Relaxed structures: Pd2NiPtGe4

In Pd2NiPtGe4, every Ni atom was replaced by Co, Ru or Ir. Each began in the structure of Pd2NiPtGe4, and the atoms and the lattice relaxed within its symmetry.

Pd2NiPtGe4 (Pm), relaxed in optB88-vdW (VASP):
{"group": "Pm", "cell": {"a": 5.735, "b": 3.651, "c": 6.195, "beta": 90.0}, "sites": [["Ge", "1a", 0.4421, 0, 0.0767], ["Ge", "1a", 0.9355, 0, 0.4237], ["Ge", "1b", 0.0453, 0.5, 0.9055], ["Ge", "1b", 0.5715, 0.5, 0.5972], ["Ni", "1a", 0.7516, 0, 0.8039], ["Pd", "1a", 0.2559, 0, 0.6966], ["Pd", "1b", 0.7464, 0.5, 0.1871], ["Pt", "1b", 0.2518, 0.5, 0.3093]]}

Pd2NiPtGe4 (Pm), relaxed in SCAN (GPAW):
{"group": "Pm", "cell": {"a": 5.596, "b": 3.572, "c": 6.081, "beta": 90.06}, "sites": [["Ge", "1a", 0.4392, 0, 0.0761], ["Ge", "1a", 0.9345, 0, 0.4255], ["Ge", "1b", 0.0487, 0.5, 0.9091], ["Ge", "1b", 0.5734, 0.5, 0.5941], ["Ni", "1a", 0.7514, 0, 0.8026], ["Pd", "1a", 0.2549, 0, 0.698], ["Pd", "1b", 0.7467, 0.5, 0.187], ["Pt", "1b", 0.2512, 0.5, 0.3075]]}

Pd2CoPtGe4 (Pm), relaxed in optB88-vdW (VASP):
{"group": "Pm", "cell": {"a": 5.729, "b": 3.578, "c": 6.231, "beta": 90.09}, "sites": [["Co", "1a", 0.7509, 0, 0.8044], ["Ge", "1a", 0.445, 0, 0.0711], ["Ge", "1a", 0.9324, 0, 0.4302], ["Ge", "1b", 0.037, 0.5, 0.9034], ["Ge", "1b", 0.5752, 0.5, 0.5985], ["Pd", "1a", 0.2561, 0, 0.6957], ["Pd", "1b", 0.7487, 0.5, 0.1888], ["Pt", "1b", 0.2547, 0.5, 0.3079]]}

Pd2RuPtGe4 (Pm), relaxed in optB88-vdW (VASP):
{"group": "Pm", "cell": {"a": 5.669, "b": 3.673, "c": 6.358, "beta": 90.11}, "sites": [["Ge", "1a", 0.4448, 0, 0.0786], ["Ge", "1a", 0.9362, 0, 0.4262], ["Ge", "1b", 0.0423, 0.5, 0.9067], ["Ge", "1b", 0.5665, 0.5, 0.5898], ["Pd", "1a", 0.2555, 0, 0.7007], ["Pd", "1b", 0.7508, 0.5, 0.1944], ["Pt", "1b", 0.2515, 0.5, 0.3027], ["Ru", "1a", 0.7525, 0, 0.8009]]}

Pd2IrPtGe4 (Pm), relaxed in optB88-vdW (VASP):
{"group": "Pm", "cell": {"a": 5.783, "b": 3.68, "c": 6.27, "beta": 90.13}, "sites": [["Ge", "1a", 0.4403, 0, 0.0821], ["Ge", "1a", 0.9374, 0, 0.4198], ["Ge", "1b", 0.0486, 0.5, 0.9093], ["Ge", "1b", 0.5681, 0.5, 0.5892], ["Ir", "1a", 0.7496, 0, 0.8073], ["Pd", "1a", 0.2532, 0, 0.6927], ["Pd", "1b", 0.75, 0.5, 0.1932], ["Pt", "1b", 0.2528, 0.5, 0.3064]]}

Pd2IrPtGe4 (Pm), relaxed in SCAN (GPAW):
{"group": "Pm", "cell": {"a": 5.628, "b": 3.621, "c": 6.137, "beta": 90.15}, "sites": [["Ge", "1a", 0.4378, 0, 0.0813], ["Ge", "1a", 0.9364, 0, 0.4213], ["Ge", "1b", 0.0499, 0.5, 0.9115], ["Ge", "1b", 0.571, 0.5, 0.5878], ["Ir", "1a", 0.75, 0, 0.8052], ["Pd", "1a", 0.2524, 0, 0.6945], ["Pd", "1b", 0.75, 0.5, 0.194], ["Pt", "1b", 0.2524, 0.5, 0.3044]]}
